Crystal record: Hf2ZrTiTe8 (P2/m)

Hf2ZrTiTe8 was built from Hf3TiTe8 (P2/m; itself made from HfTe2 by substitution) by replacing 33.3% of the Hf by Zr in an ordered pattern.

How was it computed?
PBE+D3(BJ): plane-wave DFT (GPAW), gave the structure
r2SCAN+rVV10: meta-GGA DFT (VASP), at the PBE+D3(BJ) geometry

Computing times, on virtual CPUs of a shared server
Method | k-points | One run
PBE+D3(BJ) (GPAW) | 5×8×2 | 3.4 min on 8 CPUs
r2SCAN+rVV10 (VASP) | 5×8×2 | not given
One run is the wall time to compute the 12-atom cell from scratch, at fixed geometry with those k-points, plus any analysis of its bands, orbitals and charges, which differs between methods.

The density of states is a broadened average over interpolated bands, and can be 20% or more from the value at the Fermi level itself. A review of the runs doubts the density of states, as the average over energy may be far from the value at the Fermi level itself, and can even change the other way.

Where are the atoms?
The crystal is monoclinic (P2/m). Its primitive cell in extended XYZ format, in Å:
12
Lattice="6.655 0 0.0001 0 3.8307 0 -0.0356 0 12.9351" pbc="T T T"
Ti 3.31 1.915 6.468
Te 2.227 0 1.813
Te 1.148 1.915 4.706
Te 2.253 0 8.183
Te 1.089 1.915 11.104
Te 5.53 1.915 1.831
Te 4.367 0 4.752
Te 5.472 1.915 8.229
Te 4.393 0 11.122
Zr 0 0 0
Hf -0.018 0 6.468
Hf 3.328 1.915 0

What does the calculation predict?
Method | Formation energy (eV/atom) | Volume per atom (Å³) | Density of states within 0.4 eV of E_F (states/eV per atom)
PBE+D3(BJ) | −0.803 | 27.48 | 0.35
r2SCAN+rVV10 | n/a | n/a | 0.29

It has no band gap in PBE+D3(BJ). Local-orbital optB88-vdW in the program SIESTA disagrees on the volume per atom, giving 29.89 Å³.